Relaxed structures: SnIn2S2Te2

In SnIn2S2Te2, every In atom was replaced by Sc, As or Bi. Each began in the structure of SnIn2S2Te2, and the atoms and the lattice relaxed within its symmetry.

SnIn2S2Te2 (I-4m2), unstable to distortion according to a learned potential, relaxed in PBE (GPAW):
{"group": "I-4m2", "cell": {"a": 6.11, "c": 10.542}, "sites": [["In", "2b", 0, 0, 0.5], ["In", "2d", 0, 0.5, 0.75], ["S", "4e", 0, 0, 0.2539], ["Sn", "2a", 0, 0, 0], ["Te", "4f", 0, 0.5, 0.0197]]}

SnAs2S2Te2 (I-4m2), held on the lattice of SnIn2S2Te2, relaxed in PBE (GPAW):
{"group": "I-4m2", "cell": {"a": 6.11, "c": 10.542}, "sites": [["As", "2b", 0, 0, 0.5], ["As", "2d", 0, 0.5, 0.75], ["S", "4e", 0, 0, 0.2612], ["Sn", "2a", 0, 0, 0], ["Te", "4f", 0, 0.5, 0.0199]]}
